Relaxed structures: Y4Cu2ZnGa

One point defect at a time was put into Y4Cu2ZnGa: Y vacancy (next to 4 Cu, 3 Ga and 1 Zn); Zn-on-Y antisite (next to 4 Cu, 3 Ga and 1 Zn); Ga-on-Y antisite (next to 4 Cu, 1 Ga and 3 Zn). The perfect cell has 32 atoms. Its lattice was held, and the atoms relaxed.

A neutral Y vacancy (next to 4 Cu, 3 Ga and 1 Zn) in Y4Cu2ZnGa (R-3m), 32-atom cell, relaxed in r2SCAN:
{"group": "R3m", "cell": {"a": 9.958, "c": 24.463}, "sites": [["Cu", "3a", 0, 0, 0.2598], ["Cu", "3a", 0, 0, 0.7484], ["Cu", "9b", 0.0011, 0.5005, 0.2529], ["Cu", "9b", 0.1773, 0.3547, 0.0796], ["Ga", "3a", 0, 0, 0.5021], ["Ga", "9b", 0.0063, 0.5031, 0.5002], ["Y", "3a", 0, 0, 0.3753], ["Y", "3a", 0, 0, 0.6254], ["Y", "3a", 0, 0, 0.8769], ["Y", "9b", 0.021, 0.5105, 0.8697], ["Y", "9b", 0.1668, 0.3336, 0.4578], ["Y", "9b", 0.1675, 0.335, 0.9584], ["Y", "9b", 0.1761, 0.3521, 0.7127], ["Zn", "3a", 0, 0, 0.9967], ["Zn", "9b", 0.1687, 0.3375, 0.3323]]}

A neutral Y vacancy (next to 4 Cu, 3 Ga and 1 Zn) in Y4Cu2ZnGa (R-3m), 32-atom cell, relaxed in PBEsol:
{"group": "R3m", "cell": {"a": 9.845, "c": 24.165}, "sites": [["Cu", "3a", 0, 0, 0.2409], ["Cu", "3a", 0, 0, 0.75], ["Cu", "9b", 0.0175, 0.5088, 0.7531], ["Cu", "9b", 0.1687, 0.3373, 0.582], ["Ga", "3a", 0, 0, 0.9971], ["Ga", "9b", 0.1692, 0.3384, 0.3335], ["Y", "3a", 0, 0, 0.1244], ["Y", "3a", 0, 0, 0.6226], ["Y", "3a", 0, 0, 0.8739], ["Y", "9b", 0.0009, 0.5004, 0.875], ["Y", "9b", 0.016, 0.508, 0.1212], ["Y", "9b", 0.1668, 0.3336, 0.709], ["Y", "9b", 0.1765, 0.353, 0.9632], ["Zn", "3a", 0, 0, 0.5012], ["Zn", "9b", 0.0034, 0.5017, 0.5012]]}

A neutral Zn-on-Y antisite (next to 4 Cu, 3 Ga and 1 Zn) in Y4Cu2ZnGa (R-3m), 32-atom cell, relaxed in r2SCAN:
{"group": "R3m", "cell": {"a": 9.958, "c": 24.463}, "sites": [["Cu", "3a", 0, 0, 0.265], ["Cu", "3a", 0, 0, 0.7579], ["Cu", "9b", 0.0188, 0.5094, 0.2492], ["Cu", "9b", 0.0233, 0.5116, 0.7476], ["Ga", "3a", 0, 0, 0.5083], ["Ga", "9b", 0.0027, 0.5014, 0.4964], ["Y", "3a", 0, 0, 0.3782], ["Y", "3a", 0, 0, 0.6281], ["Y", "3a", 0, 0, 0.8783], ["Y", "9b", 0.0032, 0.5016, 0.625], ["Y", "9b", 0.007, 0.5035, 0.1244], ["Y", "9b", 0.0238, 0.5119, 0.871], ["Y", "9b", 0.1686, 0.3372, 0.7093], ["Zn", "3a", 0, 0, 0.0109], ["Zn", "3a", 0, 0, 0.1171], ["Zn", "9b", 0.0054, 0.5027, 0.9958]]}

A neutral Zn-on-Y antisite (next to 4 Cu, 3 Ga and 1 Zn) in Y4Cu2ZnGa (R-3m), 32-atom cell, relaxed in PBEsol:
{"group": "R3m", "cell": {"a": 9.845, "c": 24.165}, "sites": [["Cu", "3a", 0, 0, 0.2363], ["Cu", "3a", 0, 0, 0.7418], ["Cu", "9b", 0.1763, 0.3525, 0.5852], ["Cu", "9b", 0.1771, 0.3541, 0.0855], ["Ga", "3a", 0, 0, 0.9916], ["Ga", "9b", 0.1681, 0.3362, 0.3368], ["Y", "3a", 0, 0, 0.1219], ["Y", "3a", 0, 0, 0.6215], ["Y", "3a", 0, 0, 0.8714], ["Y", "9b", 0.0038, 0.5019, 0.1241], ["Y", "9b", 0.1688, 0.3376, 0.2084], ["Y", "9b", 0.1701, 0.3403, 0.7092], ["Y", "9b", 0.1783, 0.3566, 0.9623], ["Zn", "3a", 0, 0, 0.3803], ["Zn", "3a", 0, 0, 0.4883], ["Zn", "9b", 0.1696, 0.3393, 0.8374]]}

A neutral Ga-on-Y antisite (next to 4 Cu, 1 Ga and 3 Zn) in Y4Cu2ZnGa (R-3m), 32-atom cell, relaxed in r2SCAN:
{"group": "R3m", "cell": {"a": 9.958, "c": 24.463}, "sites": [["Cu", "3a", 0, 0, 0.2591], ["Cu", "3a", 0, 0, 0.7625], ["Cu", "9b", 0.0083, 0.5041, 0.7486], ["Cu", "9b", 0.019, 0.5095, 0.2464], ["Ga", "3a", 0, 0, 0.0079], ["Ga", "3a", 0, 0, 0.8675], ["Ga", "9b", 0.0138, 0.5069, 0.9983], ["Y", "3a", 0, 0, 0.13], ["Y", "3a", 0, 0, 0.3777], ["Y", "3a", 0, 0, 0.6257], ["Y", "9b", 0.0036, 0.5018, 0.8749], ["Y", "9b", 0.0075, 0.5037, 0.3747], ["Y", "9b", 0.0263, 0.5132, 0.6196], ["Y", "9b", 0.1688, 0.3376, 0.4607], ["Zn", "3a", 0, 0, 0.504], ["Zn", "9b", 0.0157, 0.5079, 0.4986]]}

A neutral Ga-on-Y antisite (next to 4 Cu, 1 Ga and 3 Zn) in Y4Cu2ZnGa (R-3m), 32-atom cell, relaxed in PBEsol:
{"group": "R3m", "cell": {"a": 9.845, "c": 24.165}, "sites": [["Cu", "3a", 0, 0, 0.238], ["Cu", "3a", 0, 0, 0.7402], ["Cu", "9b", 0.1704, 0.3408, 0.5859], ["Cu", "9b", 0.1769, 0.3538, 0.086], ["Ga", "3a", 0, 0, 0.1304], ["Ga", "3a", 0, 0, 0.9927], ["Ga", "9b", 0.1736, 0.3472, 0.3352], ["Y", "3a", 0, 0, 0.3735], ["Y", "3a", 0, 0, 0.6218], ["Y", "3a", 0, 0, 0.8706], ["Y", "9b", 0.0045, 0.5022, 0.8726], ["Y", "9b", 0.169, 0.3381, 0.4589], ["Y", "9b", 0.1703, 0.3406, 0.9586], ["Y", "9b", 0.1795, 0.3591, 0.7139], ["Zn", "3a", 0, 0, 0.4951], ["Zn", "9b", 0.1743, 0.3487, 0.8348]]}
